Crystal record: Zr4CoGa3 (Pmm2)

The starting structure is a calculated one from the Alexandria database (agm003554370).

How was it computed?
The geometry is from r2SCAN (VASP, 450 eV cutoff) under symmetry constraints. Single-point runs followed with BEEF-vdW (VASP). Values from PBEsol (VASP) and the machine-learned potential PET-OMat-S follow a separate relaxation.

Computing times, on virtual CPUs of a shared Intel Xeon server
Method | k-points | One run
r2SCAN (VASP) | 10×10×4 | not given
r2SCAN (GPAW) | 10×10×4 | 5.9 min on 8 CPUs
PBEsol (VASP) | 10×10×4 | not given
BEEF-vdW (VASP) | 10×10×4 | not given
PET-OMat-S | n/a | under 1 s on 1 CPU
PBEsol+DMFT (w2dynamics) | 10×10×4 | not given
One run is the wall time to compute the 8-atom cell from scratch, at fixed geometry with those k-points, plus any analysis of its bands, orbitals and charges, which differs between methods. DMFT's k-points and times are for primitive cells, which can have fewer atoms, and one run covers its bands and all the iterations of its loop.

The properties listed below are for a state with no moment on Co. BEEF-vdW is a GGA with nonlocal correlation for dispersion forces, fitted with surface chemistry in mind. The density of states is a broadened average over interpolated bands, and can be 20% or more from the value at the Fermi level itself.

What does the calculation predict?
Property | Method and value
Formation energy (eV/atom) | r2SCAN gives −0.561, PBEsol gives −0.560, PET-OMat-S gives −0.518
Volume per atom (Å³) | r2SCAN gives 18.49, PBEsol gives 18.03, PET-OMat-S gives 18.68
Bulk modulus (GPa) | PET-OMat-S gives 117
Density of states at E_F (states/eV per atom) | r2SCAN gives 0.65, PBEsol gives 0.72, BEEF-vdW gives 0.73

It has no band gap in r2SCAN, and the states at the Fermi level are mainly Zr d and Co d. Dynamical mean-field theory (PBEsol+DMFT in w2dynamics; U = 7.3 eV and J = 0.88 eV on Co d) describes the paramagnet at 600 K. Such results depend on U and J. The paramagnet is a Fermi liquid. It has a mass enhancement of 1.1 and no large unscreened d moment.

What is known of its stability?
At 0 K, PET-OMat-S finds it unstable, with imaginary vibration in a supercell of 32 atoms (down to 34i cm⁻¹).

Where are the atoms?
The crystal is orthorhombic (Pmm2). Its primitive cell in extended XYZ format, in Å:
8
Lattice="3.7791 0 0 0 3.8459 0 0 0 10.1779" pbc="T T T"
Co 0 0 7.587
Ga 0 1.923 5.94
Ga 1.89 0 2.405
Ga 1.89 1.923 0.803
Zr 0 0 0.013
Zr 0 1.923 3.121
Zr 1.89 0 5.27
Zr 1.89 1.923 8.098